Relaxed structures: Si3N4

Biaxial strain was applied to Si3N4 in the (0001) plane. Positive strain is tensile. The atoms and the rest of the lattice relaxed, so that the only stress is the imposed one.

Si3N4 (P31c), +0.8% biaxial strain in the (0001) plane, relaxed in LDA (VASP):
{"group": "P31c", "cell": {"a": 7.8, "c": 5.582}, "sites": [["N", "2a", 0, 0, 0.4898], ["N", "2b", "1/3", "2/3", 0.1414], ["N", "6c", 0.006, 0.3198, 0.2344], ["N", "6c", 0.0451, 0.6557, 0.4691], ["Si", "6c", 0.0831, 0.5703, 0.1957], ["Si", "6c", 0.0868, 0.2532, 0.4891]]}

Si3N4 (P31c), +1.6% biaxial strain in the (0001) plane, relaxed in LDA (VASP):
{"group": "P31c", "cell": {"a": 7.861, "c": 5.558}, "sites": [["N", "2a", 0, 0, 0.4897], ["N", "2b", "1/3", "2/3", 0.1426], ["N", "6c", 0.0078, 0.3205, 0.2334], ["N", "6c", 0.0451, 0.6556, 0.4697], ["Si", "6c", 0.0839, 0.57, 0.1956], ["Si", "6c", 0.0877, 0.253, 0.4892]]}

Si3N4 (P31c), +2.4% biaxial strain in the (0001) plane, relaxed in LDA (VASP):
{"group": "P31c", "cell": {"a": 7.923, "c": 5.535}, "sites": [["N", "2a", 0, 0, 0.4896], ["N", "2b", "1/3", "2/3", 0.1435], ["N", "6c", 0.0096, 0.3211, 0.2325], ["N", "6c", 0.0453, 0.6555, 0.4704], ["Si", "6c", 0.0847, 0.5698, 0.1955], ["Si", "6c", 0.0885, 0.2528, 0.4893]]}

Si3N4 (P31c), +2.4% biaxial strain in the (0001) plane, other dimensions held, relaxed in LDA (VASP):
{"group": "P31c", "cell": {"a": 7.923, "c": 5.608}, "sites": [["N", "2a", 0, 0, 0.4888], ["N", "2b", "1/3", "2/3", 0.1459], ["N", "6c", 0.0094, 0.3207, 0.2319], ["N", "6c", 0.0452, 0.6553, 0.4703], ["Si", "6c", 0.0841, 0.5701, 0.1965], ["Si", "6c", 0.0877, 0.253, 0.4884]]}
